Trigonal Sb2AlAs3 from first principles

Sb2AlAs3 was modelled from In2AlAs3 (P-3m1; itself made from InAs by substitution) by replacing In by Sb.

How was it computed?
We optimised the atoms and lattice with plane-wave r2SCAN in our DFT code, keeping the symmetry. For comparison we relaxed it with PBEsol (our DFT code).

Computing times, on virtual CPUs of a shared AMD EPYC server
Method | k-points | One run
r2SCAN (our DFT code) | 10×10×4 | 31 s on 1 CPU
r2SCAN (VASP) | 10×10×4 | not given
PBEsol (our DFT code) | 10×10×4 | 30 s on 1 CPU
rSCAN (GPAW) | 10×10×4 | not given
MS1 (VASP) | 10×10×4 | not given
HSE06 (our DFT code) | 8×8×3 | 32 s on 4 CPUs
One run is the wall time to compute the 6-atom cell from scratch, at fixed geometry with those k-points, plus any analysis of its bands, orbitals and charges, which differs between methods.

A machine-learned potential finds that this structure, once disturbed, distorts and gains at least 52 meV per atom. The plasma energy is the unscreened one, from the bands' slopes on the Fermi surface, which was sampled on a fine grid of its own, and not on the k-mesh. It is not the plasmon's energy, which is shifted by transitions between bands. Among metals that have been measured, Drude fits to optical data mostly come within 10% of such values for simple and noble metals. They are up to about 40% lower for transition metals and their compounds, and lower still for strongly correlated ones. The mean over directions is a root mean square. The product ρλ of resistivity and mean free path follows from the Fermi surface alone, which was sampled on a fine grid of its own, and not on the k-mesh. It assumes one mean free path λ for all electrons, and gives neither ρ nor λ by itself. The smaller it is, the less resistivity a thin film's or wire's surfaces add. As a guide to real films it is rough: among metals that have been measured, fits to resistivity against thickness match it for some, and are larger for most, at times tenfold. The mean over directions is a harmonic one.

What does the calculation predict?
Property | r2SCAN | PBEsol
Formation energy (eV/atom) | −0.002 | −0.029
Volume per atom (Å³) | 22.40 | 21.97
Drude plasma energy (mean over directions), in eV | 6.13 | 6.53
Resistivity times mean free path, ρλ (mean over directions), in 10⁻¹⁶ Ω m² | 12.5 | 11.5

It has no band gap in r2SCAN, and the states at the Fermi level are mainly As p and Sb p. It has none in HSE06 either.

What is known of its stability?
At 0 K, PBEsol finds no imaginary vibration at the zone centre, though the machine-learned potential PET-MAD-S 1.6 finds it unstable, with imaginary vibration at the zone centre (down to 89i cm⁻¹).

Where are the atoms?
The crystal is trigonal (P-3m1). Its primitive cell in POSCAR format:
Sb2AlAs3
1.0
3.9929 0 0
-1.9965 3.458 0
0 0 9.7351
Al As Sb
1 3 2
Direct
0 0 0.5
0.3333 0.6667 0.6421
0 0 0
0.6667 0.3333 0.3579
0.6667 0.3333 0.825
0.3333 0.6667 0.175